Relaxed structures from a DFT study of Ti on Ga's site in GaSb (F-43m)

They can include metastable forms and reference structures, such as a clean host or a free molecule. Learned potentials proposed many of the starting structures, and made any amorphous part.

A periodic cell (Ga26Sb27Ti, charge +1), relaxed in r2SCAN+rVV10:
54
Lattice="9.157 0 -9.157 0 9.157 -9.157 9.157 9.157 0" pbc="T T T"
Sb 10.64 10.676 -16.838
Sb 13.718 13.722 -16.777
Sb 16.706 16.729 -16.7
Ga 12.216 9.18 -15.255
Sb 10.697 13.72 -13.756
Sb 10.689 7.648 -13.728
Sb 7.64 10.692 -13.718
Sb 13.734 10.719 -13.737
Sb 16.777 13.726 -13.718
Sb 13.735 16.786 -13.735
Ga 6.11 6.116 -12.201
Ga 9.157 9.152 -12.198
Ga 15.253 9.175 -12.218
Ga 12.2 12.211 -12.197
Sb 10.776 16.728 -10.758
Sb 10.688 4.596 -10.687
Sb 7.634 7.632 -10.678
Sb 13.732 7.643 -10.685
Sb 4.601 10.694 -10.676
Sb 10.681 10.684 -10.681
Sb 16.809 10.703 -10.65
Sb 7.642 13.737 -10.674
Sb 13.748 13.727 -10.691
Ga 9.157 6.105 -9.157
Ga 6.115 9.153 -9.155
Ga 12.199 9.15 -9.158
Ga 9.159 12.199 -9.154
Ti 9.138 18.166 -9.174
Ga 6.088 3.073 -9.123
Ga 3.097 6.081 -9.121
Sb 7.626 4.595 -7.627
Sb 4.589 7.647 -7.62
Sb 10.678 7.632 -7.634
Sb 7.632 10.684 -7.631
Sb 13.71 10.689 -7.636
Sb 10.675 13.736 -7.635
Ga 6.071 0.061 -6.069
Ga 3.049 3.07 -6.102
Ga 9.135 3.065 -6.102
Ga 0.026 6.081 -6.059
Ga 6.1 6.113 -6.09
Ga 12.206 6.115 -6.112
Ga 9.155 9.151 -6.112
Ga 6.117 12.212 -6.113
Sb 4.579 4.581 -4.577
Sb 7.631 7.641 -4.579
Sb 10.673 10.69 -4.596
Ga 3.088 0.062 -3.083
Ga 0.026 3.071 -3.059
Ga 3.063 6.115 -3.059
Ga 9.146 6.075 -3.09
Ga 6.112 3.073 -3.05
Ga 3.06 3.067 -0.026
Ga 6.068 6.077 -0.02

A periodic cell (Ga26Sb27Ti, charge -1, net moment 2 μB), relaxed in r2SCAN+rVV10:
54
Lattice="9.157 0 -9.157 0 9.157 -9.157 9.157 9.157 0" pbc="T T T"
Ga 12.212 12.214 -18.293
Ga 15.248 15.246 -18.295
Sb 10.696 10.714 -16.776
Sb 13.728 13.731 -16.786
Sb 16.745 16.735 -16.743
Ga 12.211 9.193 -15.262
Ga 9.178 12.214 -15.26
Ga 15.261 12.212 -15.259
Ga 12.213 15.263 -15.258
Ga 15.259 18.298 -15.258
Ga 18.298 15.248 -15.246
Sb 10.688 7.636 -13.744
Sb 7.629 10.69 -13.743
Sb 13.735 10.688 -13.735
Sb 10.684 13.731 -13.744
Sb 16.785 13.735 -13.73
Sb 13.733 16.801 -13.735
Ga 12.211 6.117 -12.204
Ga 9.157 9.157 -12.219
Ga 15.264 9.198 -12.204
Ga 6.108 12.21 -12.206
Ga 12.211 12.212 -12.21
Ga 18.295 12.22 -12.213
Ga 9.177 15.245 -12.223
Ga 15.258 15.265 -12.211
Ga 12.21 18.298 -12.209
Sb 10.687 4.579 -10.686
Sb 7.632 7.635 -10.682
Sb 13.747 7.639 -10.684
Sb 4.572 10.689 -10.684
Sb 10.683 10.683 -10.683
Sb 16.775 10.725 -10.694
Sb 7.63 13.742 -10.683
Sb 13.739 13.735 -10.685
Sb 10.725 16.734 -10.724
Ga 9.157 6.097 -9.156
Ga 6.097 9.156 -9.157
Ga 12.218 9.157 -9.154
Ga 9.158 12.212 -9.155
Ga 15.256 12.22 -9.174
Ga 12.223 15.248 -9.17
Ti 9.151 18.253 -9.16
Sb 7.627 4.579 -7.626
Sb 4.572 7.634 -7.626
Sb 10.681 7.634 -7.631
Sb 7.63 10.683 -7.63
Sb 13.742 10.69 -7.629
Sb 10.683 13.743 -7.629
Ga 3.051 3.053 -6.104
Ga 6.112 6.117 -6.101
Ga 9.159 9.157 -6.093
Sb 4.579 4.585 -4.578
Sb 7.63 7.64 -4.563
Sb 10.684 10.691 -4.571

A periodic cell (Ga26Sb27Ti, charge -3), relaxed in r2SCAN+rVV10:
54
Lattice="9.157 0 -9.157 0 9.157 -9.157 9.157 9.157 0" pbc="T T T"
Sb 17.04 16.813 -17.049
Sb 13.785 13.819 -16.753
Sb 10.932 10.882 -16.538
Ga 15.388 18.111 -15.432
Ga 15.245 12.206 -15.253
Ga 9.19 12.281 -15.156
Ga 12.279 15.322 -15.191
Sb 7.61 10.64 -13.816
Sb 10.667 7.601 -13.746
Sb 13.745 10.676 -13.717
Sb 10.729 13.82 -13.675
Sb 16.759 13.771 -13.74
Sb 13.752 16.955 -13.71
Ga 15.21 15.297 -12.253
Ga 12.215 6.107 -12.196
Ga 9.149 9.17 -12.231
Ga 15.277 9.187 -12.208
Ga 6.063 12.1 -12.249
Ga 12.228 12.217 -12.21
Ga 18.29 12.231 -12.238
Ga 9.169 15.271 -12.139
Ga 12.012 18.105 -12.078
Sb 10.692 4.569 -10.67
Sb 7.628 7.63 -10.686
Sb 13.77 7.632 -10.672
Sb 4.49 10.631 -10.716
Sb 10.687 10.684 -10.687
Sb 16.809 10.673 -10.712
Sb 7.575 13.679 -10.743
Sb 13.746 13.77 -10.687
Sb 10.359 16.853 -10.43
Ga 6.072 9.164 -9.168
Ga 9.143 12.226 -9.165
Ga 15.254 12.195 -9.204
Ga 12.105 15.275 -9.241
Ga 9.171 6.112 -9.139
Ga 12.239 9.174 -9.144
Ga 3.157 12.271 -9.133
Ga 6.182 15.267 -9.145
Ti 9.296 0.381 -8.987
Sb 4.55 7.585 -7.67
Sb 7.643 4.555 -7.631
Sb 10.704 7.643 -7.605
Sb 7.619 10.678 -7.632
Sb 13.795 10.676 -7.609
Sb 10.705 13.711 -7.612
Ga 9.117 15.258 -6.165
Ga 6.105 6.093 -6.126
Ga 3.113 9.093 -6.056
Ga 9.156 9.168 -6.073
Ga 12.213 12.152 -6.095
Sb 4.575 4.567 -4.582
Sb 7.627 7.611 -4.559
Sb 10.695 10.673 -4.523

A periodic cell (Ga26Sb27Ti, charge -3, net moment 2 μB), relaxed in r2SCAN+rVV10:
54
Lattice="9.157 0 -9.157 0 9.157 -9.157 9.157 9.157 0" pbc="T T T"
Ga 12.286 12.276 -18.279
Sb 17.02 16.758 -17.023
Sb 13.763 13.82 -16.756
Sb 10.84 10.851 -16.625
Ga 15.41 18.113 -15.438
Ga 15.247 12.217 -15.265
Ga 9.193 12.281 -15.183
Ga 12.284 15.344 -15.182
Sb 10.668 7.599 -13.765
Sb 7.614 10.647 -13.822
Sb 16.759 13.785 -13.753
Sb 13.737 10.681 -13.734
Sb 10.717 13.819 -13.701
Sb 13.755 16.999 -13.717
Ga 15.198 15.319 -12.273
Ga 12.209 6.104 -12.206
Ga 9.144 9.158 -12.245
Ga 15.257 9.18 -12.214
Ga 6.058 12.09 -12.248
Ga 12.21 12.216 -12.219
Ga 18.258 12.238 -12.245
Ga 9.156 15.233 -12.148
Ga 12.016 18.11 -12.077
Sb 10.681 4.572 -10.684
Sb 7.62 7.63 -10.694
Sb 13.768 7.613 -10.676
Sb 4.479 10.637 -10.709
Sb 10.685 10.665 -10.696
Sb 16.75 10.72 -10.728
Sb 7.574 13.652 -10.734
Sb 13.723 13.784 -10.707
Sb 10.434 16.755 -10.465
Ga 9.164 6.115 -9.15
Ga 6.061 9.156 -9.176
Ga 12.241 9.163 -9.15
Ga 9.144 12.193 -9.167
Ga 15.231 12.232 -9.213
Ga 12.131 15.227 -9.191
Ti 9.244 0.272 -9.073
Ga 6.173 15.239 -9.143
Sb 4.54 7.597 -7.653
Sb 7.629 4.572 -7.634
Sb 10.698 7.641 -7.613
Sb 7.61 10.662 -7.633
Sb 13.811 10.658 -7.622
Sb 10.711 13.657 -7.604
Ga 9.134 15.225 -6.173
Ga 6.1 6.103 -6.113
Ga 3.077 9.142 -6.08
Ga 9.156 9.163 -6.075
Ga 12.23 12.113 -6.087
Sb 4.572 4.554 -4.585
Sb 7.628 7.611 -4.551
Sb 10.684 10.665 -4.512

A periodic cell (Ga26Sb27Ti, charge -2, net moment 3 μB), relaxed in r2SCAN+rVV10:
54
Lattice="9.157 0 -9.157 0 9.157 -9.157 9.157 9.157 0" pbc="T T T"
Ga 12.229 12.219 -18.288
Ga 15.276 15.258 -18.277
Sb 13.736 13.741 -16.785
Sb 16.807 16.799 -16.826
Sb 10.76 10.745 -16.707
Ga 15.251 12.209 -15.256
Ga 12.215 15.252 -15.256
Ga 18.264 15.259 -15.287
Ga 15.278 18.268 -15.285
Ga 12.226 9.165 -15.243
Ga 9.181 12.221 -15.24
Sb 10.675 7.617 -13.758
Sb 7.622 10.681 -13.75
Sb 13.732 10.683 -13.737
Sb 10.688 13.741 -13.734
Sb 16.786 13.734 -13.734
Sb 13.734 16.804 -13.737
Ga 12.203 6.113 -12.203
Ga 9.16 9.153 -12.225
Ga 15.248 9.18 -12.222
Ga 6.108 12.2 -12.205
Ga 12.213 12.21 -12.219
Ga 18.274 12.197 -12.212
Ga 9.194 15.257 -12.194
Ga 15.252 15.253 -12.217
Ga 12.186 18.268 -12.192
Sb 10.683 4.563 -10.689
Sb 7.631 7.632 -10.683
Sb 13.754 7.625 -10.68
Sb 4.565 10.68 -10.69
Sb 10.683 10.681 -10.684
Sb 16.757 10.679 -10.714
Sb 7.626 13.746 -10.688
Sb 13.736 13.736 -10.682
Sb 10.646 16.798 -10.664
Ga 9.157 6.088 -9.156
Ga 6.09 9.152 -9.153
Ga 12.226 9.155 -9.156
Ga 9.158 12.22 -9.156
Ga 15.258 12.196 -9.197
Ga 12.184 15.261 -9.204
Ti 9.195 0.085 -9.121
Sb 7.623 4.563 -7.63
Sb 4.558 7.618 -7.636
Sb 10.681 7.632 -7.631
Sb 7.63 10.681 -7.63
Sb 13.749 10.688 -7.624
Sb 10.688 13.747 -7.626
Ga 6.112 6.114 -6.107
Ga 9.157 9.156 -6.086
Ga 12.206 12.203 -6.107
Sb 4.578 4.582 -4.578
Sb 7.634 7.626 -4.555
Sb 10.69 10.688 -4.562

A periodic cell (Ga26Sb27Ti, net moment 1 μB), relaxed in r2SCAN+rVV10:
54
Lattice="9.157 0 -9.157 0 9.157 -9.157 9.157 9.157 0" pbc="T T T"
Sb 10.649 10.693 -16.824
Sb 13.709 13.713 -16.785
Sb 16.688 16.714 -16.713
Ga 12.205 9.198 -15.273
Ga 9.161 6.087 -15.233
Sb 10.688 13.721 -13.751
Sb 10.687 7.649 -13.745
Sb 7.634 10.693 -13.731
Sb 13.733 10.7 -13.735
Sb 16.781 13.727 -13.724
Sb 13.735 16.789 -13.736
Ga 9.169 3.071 -12.21
Ga 6.107 6.11 -12.204
Ga 12.213 6.123 -12.216
Ga 9.158 9.156 -12.209
Ga 15.265 9.199 -12.196
Ga 12.21 12.213 -12.203
Ga 9.163 15.241 -12.233
Sb 10.788 16.72 -10.751
Sb 10.694 4.595 -10.687
Sb 7.633 7.636 -10.681
Sb 13.736 7.643 -10.685
Sb 4.589 10.701 -10.678
Sb 10.684 10.684 -10.683
Sb 16.813 10.718 -10.66
Sb 7.637 13.746 -10.672
Sb 13.757 13.719 -10.684
Ga 12.199 3.054 -9.155
Ga 3.099 6.076 -9.151
Ga 9.157 6.102 -9.156
Ga 15.215 6.072 -9.153
Ga 6.104 9.155 -9.156
Ga 12.21 9.156 -9.154
Ga 9.158 12.204 -9.155
Ti 9.14 18.156 -9.169
Ga 6.11 3.063 -9.15
Sb 7.624 4.595 -7.622
Sb 4.58 7.641 -7.622
Sb 10.68 7.635 -7.632
Sb 7.63 10.684 -7.63
Sb 13.726 10.7 -7.633
Sb 10.679 13.743 -7.638
Ga 6.075 0.035 -6.08
Ga 3.046 3.068 -6.102
Ga 9.152 3.059 -6.11
Ga 6.107 6.123 -6.09
Ga 12.207 6.107 -6.109
Ga 9.157 9.155 -6.102
Ga 6.106 12.212 -6.108
Sb 4.58 4.586 -4.577
Sb 7.631 7.65 -4.562
Sb 10.681 10.691 -4.581
Ga 3.086 0.035 -3.074
Ga 6.115 3.069 -3.049

A periodic cell (Ga26Sb27Ti, charge -1, net moment 2 μB), relaxed in r2SCAN+rVV10 with forces of up to 0.16 eV/Å left:
54
Lattice="9.157 0 -9.157 0 9.157 -9.157 9.157 9.157 0" pbc="T T T"
Ga 12.083 12.101 -18.241
Ga 15.204 15.209 -18.113
Sb 10.384 10.457 -17.059
Sb 16.85 16.865 -16.835
Sb 13.64 13.632 -16.734
Ga 12.093 9.284 -15.365
Ga 6.13 9.141 -15.252
Ga 9.218 12.115 -15.349
Ga 18.275 15.289 -15.252
Ga 15.263 12.203 -15.197
Ga 12.213 15.246 -15.203
Sb 10.69 7.674 -13.754
Sb 13.704 10.649 -13.732
Sb 7.646 10.714 -13.725
Sb 10.675 13.664 -13.748
Sb 16.807 13.729 -13.689
Sb 13.755 16.791 -13.706
Ga 6.127 6.106 -12.172
Ga 12.228 6.174 -12.192
Ga 3.075 9.158 -12.168
Ga 9.17 9.173 -12.196
Ga 12.245 12.215 -12.176
Ga 6.127 12.251 -12.182
Ga 9.327 15.268 -12.181
Ga 9.156 3.049 -12.122
Ga 15.351 9.377 -12.105
Sb 10.728 4.615 -10.656
Sb 7.652 7.65 -10.651
Sb 10.704 10.691 -10.651
Sb 13.796 7.656 -10.621
Sb 4.587 10.726 -10.646
Sb 13.775 13.727 -10.64
Sb 7.647 13.771 -10.603
Sb 10.674 16.933 -10.543
Sb 17.064 10.637 -10.389
Ga 3.068 6.132 -9.165
Ga 6.178 3.043 -9.132
Ga 9.178 6.111 -9.123
Ga 6.113 9.175 -9.13
Ga 12.251 9.184 -9.099
Ga 9.203 12.223 -9.095
Sb 7.649 4.614 -7.566
Sb 10.711 7.641 -7.591
Sb 4.566 7.68 -7.595
Sb 7.648 10.697 -7.59
Sb 13.769 10.725 -7.584
Sb 10.708 13.785 -7.593
Ga 3.074 3.092 -6.069
Ga 6.124 6.175 -6.059
Ga 9.218 9.202 -6.056
Sb 4.601 4.633 -4.545
Sb 7.682 7.689 -4.512
Sb 10.721 10.732 -4.519
Ti 7.847 7.773 -1.361

A periodic cell (Ga63Sb64Ti, charge +1), relaxed in r2SCAN+rVV10:
128
Lattice="-12.2093 0 12.2093 0 12.2093 12.2093 -12.2093 12.2093 0" pbc="T T T"
Ga -3.071 3.074 0.022
Ga -6.101 6.102 0.012
Ga -9.125 9.132 0.019
Ga -3.084 0.036 3.084
Ga -6.109 3.062 3.06
Ga -0.019 3.073 3.067
Ga -9.154 6.108 3.056
Ga -3.059 6.112 3.061
Ga -12.195 9.132 3.086
Ga -6.102 9.157 3.059
Sb -4.58 4.584 4.582
Sb -7.63 7.635 4.58
Sb -10.681 10.691 4.584
Sb -13.73 13.74 4.591
Ga -6.104 0.015 6.105
Ga -9.153 3.061 6.103
Ga -3.056 3.062 6.107
Ga -12.198 6.101 6.109
Ga -6.103 6.111 6.106
Ga -0.012 6.101 6.101
Ga -15.26 9.162 6.112
Ga -9.152 9.157 6.106
Ga -3.055 9.157 6.104
Ga -12.205 12.21 6.115
Ga -6.105 12.202 6.105
Ga -9.159 15.264 6.107
Sb -7.628 4.584 7.629
Sb -10.683 7.636 7.632
Sb -4.576 7.635 7.633
Sb -13.735 10.688 7.634
Sb -7.632 10.685 7.633
Sb -16.786 13.738 7.631
Sb -10.68 13.743 7.633
Sb -13.737 16.79 7.634
Ga -9.123 0.036 9.127
Ga -12.193 3.073 9.142
Ga -6.099 3.063 9.15
Ga -9.149 6.112 9.149
Ga -0.013 9.131 9.125
Ga -3.067 12.211 9.142
Ga -15.259 6.109 9.16
Ga -3.053 6.109 9.156
Ga -18.308 9.162 9.16
Ga -12.208 9.159 9.159
Ga -6.105 9.157 9.153
Ga -15.259 12.212 9.159
Ga -9.157 12.21 9.157
Ga -12.21 15.263 9.158
Ga -6.108 15.263 9.16
Ga -9.157 18.309 9.159
Sb -10.683 4.592 10.682
Sb -13.735 7.635 10.683
Sb -7.631 7.636 10.684
Sb -16.785 10.688 10.684
Sb -10.682 10.687 10.683
Sb -4.583 10.691 10.68
Sb -19.823 13.741 10.687
Sb -13.734 13.74 10.684
Sb -7.633 13.741 10.682
Sb -16.784 16.79 10.681
Sb -10.681 16.788 10.683
Sb -13.731 19.837 10.686
Ga -9.14 3.074 12.185
Ga -12.209 6.114 12.21
Ga -6.108 6.101 12.197
Ga -3.083 9.131 12.191
Ga -15.259 9.159 12.21
Ga -9.158 9.159 12.209
Ga -18.303 12.21 12.214
Ga -12.209 12.21 12.21
Ga -6.115 12.208 12.205
Ga -15.26 15.263 12.208
Ga -9.157 15.262 12.212
Ga -12.209 18.304 12.21
Ti -12.206 24.351 12.212
Sb -13.736 4.593 13.737
Sb -16.786 7.636 13.736
Sb -10.682 7.635 13.736
Sb -19.833 10.691 13.739
Sb -13.735 10.687 13.736
Sb -7.633 10.687 13.736
Sb -22.899 13.748 13.725
Sb -16.784 13.742 13.738
Sb -10.683 13.739 13.736
Sb -4.593 13.74 13.732
Sb -19.839 16.792 13.739
Sb -13.736 16.788 13.738
Sb -7.633 16.79 13.739
Sb -16.802 19.829 13.743
Sb -10.686 19.837 13.735
Sb -13.788 22.859 13.785
Ga -9.159 6.109 15.258
Ga -12.209 9.159 15.261
Ga -6.111 9.161 15.26
Ga -21.352 12.211 15.275
Ga -15.26 12.21 15.262
Ga -9.158 12.212 15.261
Ga -18.311 15.263 15.259
Ga -12.207 15.262 15.262
Ga -15.26 18.309 15.261
Sb -13.735 7.636 16.787
Sb -16.785 10.685 16.787
Sb -10.683 10.687 16.786
Sb -19.835 13.747 16.793
Sb -13.736 13.741 16.786
Sb -7.632 13.738 16.788
Sb -22.888 16.793 16.788
Sb -16.79 16.791 16.79
Sb -10.68 16.79 16.786
Sb -19.84 19.841 16.786
Sb -13.743 19.829 16.803
Sb -16.796 22.888 16.796
Ga -9.157 9.16 18.306
Ga -12.213 12.208 18.305
Ga -15.259 15.264 18.31
Ga -18.314 18.316 18.314
Sb -13.737 10.69 19.836
Sb -16.793 13.748 19.835
Sb -10.688 13.739 19.83
Sb -19.838 16.791 19.838
Sb -13.74 16.793 19.839
Sb -22.883 19.829 19.825
Sb -16.787 19.842 19.841
Sb -19.832 22.889 19.832
Sb -22.841 22.858 22.843
Sb -13.726 13.742 22.907
Sb -16.789 16.792 22.889
Sb -19.826 19.83 22.887

A periodic cell (Ga63Sb64Ti, charge +1), relaxed in r2SCAN+rVV10:
128
Lattice="-12.2093 0 12.2093 0 12.2093 12.2093 -12.2093 12.2093 0" pbc="T T T"
Ga -3.075 3.077 0.026
Ga -6.099 6.103 0.012
Ga -9.129 9.131 0.018
Ga -3.079 0.027 3.079
Ga -6.113 3.065 3.061
Ga -0.024 3.076 3.074
Ga -9.151 6.104 3.059
Ga -3.061 6.115 3.062
Ga -12.193 9.13 3.081
Ga -6.101 9.156 3.06
Ga -9.134 12.187 3.075
Sb -4.578 4.582 4.579
Sb -7.628 7.632 4.58
Sb -10.688 10.683 4.591
Sb -13.74 13.74 4.591
Ga -6.104 0.014 6.105
Ga -9.15 3.064 6.098
Ga -3.059 3.065 6.112
Ga -12.198 6.102 6.111
Ga -6.105 6.106 6.105
Ga -0.011 6.102 6.099
Ga -15.259 9.165 6.112
Ga -9.15 9.156 6.108
Ga -3.059 9.156 6.103
Ga -12.213 12.212 6.113
Ga -6.104 12.201 6.105
Ga -9.16 15.261 6.112
Sb -7.63 4.581 7.63
Sb -10.684 7.637 7.631
Sb -4.58 7.63 7.628
Sb -13.734 10.685 7.636
Sb -7.633 10.688 7.633
Sb -16.785 13.736 7.633
Sb -10.685 13.734 7.634
Sb -13.731 16.789 7.635
Ga -9.128 0.027 9.132
Ga -12.185 3.076 9.135
Ga -6.096 3.066 9.149
Ga -9.148 6.115 9.148
Ga -0.014 9.13 9.13
Ga -6.107 9.156 9.15
Ga -3.074 12.186 9.135
Ga -15.258 6.115 9.161
Ga -3.057 6.105 9.152
Ga -18.307 9.164 9.161
Ga -12.207 9.162 9.16
Ga -15.259 12.213 9.16
Ga -9.16 12.211 9.161
Ga -12.209 15.261 9.161
Ga -6.111 15.26 9.161
Ga -9.16 18.31 9.162
Sb -10.68 4.595 10.68
Sb -13.734 7.638 10.685
Sb -7.631 7.637 10.684
Sb -16.781 10.685 10.684
Sb -10.685 10.687 10.685
Sb -4.591 10.682 10.688
Sb -19.825 13.741 10.679
Sb -13.733 13.735 10.685
Sb -7.634 13.735 10.686
Sb -16.783 16.789 10.686
Sb -10.685 16.787 10.686
Sb -13.735 19.833 10.682
Ga -9.135 3.077 12.184
Ga -12.21 6.115 12.21
Ga -6.109 6.103 12.198
Ga -3.078 9.132 12.192
Ga -15.259 9.162 12.212
Ga -9.16 9.162 12.207
Ga -18.305 12.211 12.206
Ga -12.209 12.212 12.21
Ga -6.112 12.212 12.214
Ga -15.258 15.261 12.209
Ga -9.16 15.261 12.21
Ga -12.209 18.311 12.211
Ti -12.209 24.403 12.21
Sb -13.738 4.594 13.739
Sb -16.786 7.637 13.735
Sb -10.684 7.638 13.734
Sb -19.827 10.683 13.732
Sb -13.733 10.686 13.734
Sb -7.636 10.685 13.735
Sb -16.784 13.734 13.733
Sb -10.684 13.736 13.734
Sb -4.591 13.741 13.742
Sb -19.838 16.792 13.743
Sb -13.732 16.787 13.733
Sb -7.634 16.789 13.733
Sb -16.799 19.831 13.742
Sb -10.681 19.833 13.737
Sb -22.875 13.756 13.753
Sb -13.765 22.87 13.767
Ga -9.16 6.115 15.258
Ga -12.211 9.162 15.259
Ga -6.11 9.164 15.258
Ga -15.258 12.21 15.259
Ga -9.159 12.213 15.26
Ga -18.306 15.261 15.258
Ga -12.208 15.261 15.259
Ga -15.257 18.311 15.257
Sb -13.734 7.637 16.787
Sb -16.785 10.688 16.786
Sb -10.683 10.685 16.783
Sb -19.835 13.745 16.792
Sb -13.732 13.734 16.785
Sb -7.633 13.736 16.786
Sb -22.884 16.792 16.789
Sb -16.787 16.792 16.787
Sb -10.686 16.788 16.785
Sb -19.838 19.843 16.788
Sb -13.744 19.83 16.802
Sb -16.795 22.89 16.795
Ga -9.159 9.164 18.308
Ga -12.204 12.212 18.307
Ga -15.258 15.261 18.307
Ga -18.313 18.317 18.315
Sb -13.73 10.683 19.828
Sb -16.79 13.744 19.837
Sb -10.677 13.74 19.83
Sb -19.839 16.791 19.841
Sb -13.744 16.791 19.839
Sb -22.883 19.83 19.827
Sb -16.788 19.843 19.84
Sb -19.832 22.89 19.833
Sb -13.754 13.756 22.875
Sb -16.789 16.792 22.885
Sb -19.827 19.83 22.886
Sb -22.864 22.872 22.865

A periodic cell (Ga63Sb64Ti, charge -1, net moment 2 μB), relaxed in r2SCAN+rVV10:
128
Lattice="-12.2093 0 12.2093 0 12.2093 12.2093 -12.2093 12.2093 0" pbc="T T T"
Ga -6.103 6.104 0
Sb -4.577 4.579 4.577
Sb -7.631 7.633 4.578
Sb -10.684 10.684 4.57
Sb -13.735 13.735 4.57
Ga -6.105 -0.001 6.105
Ga -12.209 6.104 6.108
Ga -6.105 6.106 6.105
Ga 0 6.104 6.103
Ga -9.163 9.165 6.1
Ga -12.209 12.21 6.097
Ga -6.104 12.21 6.106
Ga -15.256 15.257 6.099
Sb -7.631 4.579 7.632
Sb -10.679 7.631 7.63
Sb -4.577 7.633 7.632
Sb -13.735 10.684 7.629
Sb -7.63 10.68 7.631
Sb -16.789 13.739 7.63
Sb -10.683 13.736 7.628
Sb -13.739 16.789 7.63
Ga -9.162 6.102 9.163
Ga -18.315 9.156 9.156
Ga -12.21 9.156 9.155
Ga -6.099 9.165 9.164
Ga -15.264 12.21 9.155
Ga -9.155 12.212 9.155
Ga -18.32 15.257 9.163
Ga -12.208 15.265 9.155
Ga -15.257 18.32 9.163
Sb -10.684 4.572 10.684
Sb -13.735 7.629 10.683
Sb -7.629 7.631 10.68
Sb -16.79 10.684 10.684
Sb -10.681 10.683 10.682
Sb -4.569 10.684 10.684
Sb -19.849 13.735 10.684
Sb -13.736 13.738 10.682
Sb -7.627 13.736 10.683
Sb -16.789 16.789 10.68
Sb -10.684 16.791 10.684
Sb -13.735 19.849 10.683
Ga -12.21 6.099 12.21
Ga -6.107 6.104 12.21
Ga -15.264 9.156 12.209
Ga -9.155 9.156 12.211
Ga -18.322 12.21 12.21
Ga -12.21 12.211 12.21
Ga -6.096 12.21 12.21
Ga -21.359 15.27 12.231
Ga -15.264 15.265 12.211
Ga -9.154 15.265 12.208
Ga -12.21 18.324 12.21
Ga -15.276 21.353 12.233
Ti -12.208 24.406 12.213
Sb -13.735 4.572 13.735
Sb -16.788 7.631 13.739
Sb -10.683 7.629 13.736
Sb -19.849 10.684 13.735
Sb -13.736 10.683 13.737
Sb -7.628 10.684 13.735
Sb -16.791 13.735 13.735
Sb -10.682 13.738 13.737
Sb -4.569 13.735 13.735
Sb -19.831 16.797 13.732
Sb -13.734 16.791 13.734
Sb -7.629 16.788 13.739
Sb -16.801 19.826 13.735
Sb -10.682 19.849 13.736
Sb -22.86 13.766 13.767
Sb -13.775 22.849 13.775
Ga -15.256 6.102 15.257
Ga -18.319 9.165 15.256
Ga -12.208 9.156 15.264
Ga -21.357 12.233 15.271
Ga -15.264 12.212 15.264
Ga -9.155 12.21 15.264
Ga -24.397 15.27 15.269
Ga -18.317 15.264 15.264
Ga -12.211 15.265 15.265
Ga -6.099 15.257 15.257
Ga -21.366 18.311 15.263
Ga -15.263 18.315 15.264
Ga -9.162 18.32 15.257
Ga -18.313 21.366 15.263
Ga -12.233 21.353 15.276
Ga -15.272 24.397 15.272
Sb -13.739 7.631 16.789
Sb -16.788 10.681 16.788
Sb -10.684 10.684 16.79
Sb -19.828 13.732 16.799
Sb -13.735 13.735 16.791
Sb -7.629 13.739 16.789
Sb -22.896 16.797 16.797
Sb -16.787 16.786 16.788
Sb -10.68 16.789 16.789
Sb -19.841 19.84 16.787
Sb -13.735 19.826 16.802
Sb -16.798 22.894 16.799
Ga -15.256 9.165 18.32
Ga -12.209 12.21 18.323
Ga -21.365 15.264 18.311
Ga -15.263 15.263 18.317
Ga -9.162 15.257 18.32
Ga -18.314 18.315 18.314
Ga -21.365 21.366 18.315
Ga -15.263 21.366 18.314
Sb -13.734 10.684 19.849
Sb -16.796 13.731 19.831
Sb -10.683 13.736 19.849
Sb -19.84 16.786 19.841
Sb -13.731 16.796 19.832
Sb -22.893 19.826 19.826
Sb -16.786 19.84 19.841
Sb -19.83 22.894 19.83
Ga -15.268 12.233 21.361
Ga -18.311 15.263 21.365
Ga -12.231 15.27 21.361
Ga -21.364 18.315 21.365
Ga -15.263 18.312 21.366
Ga -24.395 21.353 21.353
Ga -21.357 24.396 21.357
Sb -13.763 13.765 22.865
Sb -16.797 16.797 22.897
Sb -19.826 19.826 22.893
Sb -22.854 22.851 22.854
Ga -15.268 15.27 24.397
Ga -21.353 21.353 24.395
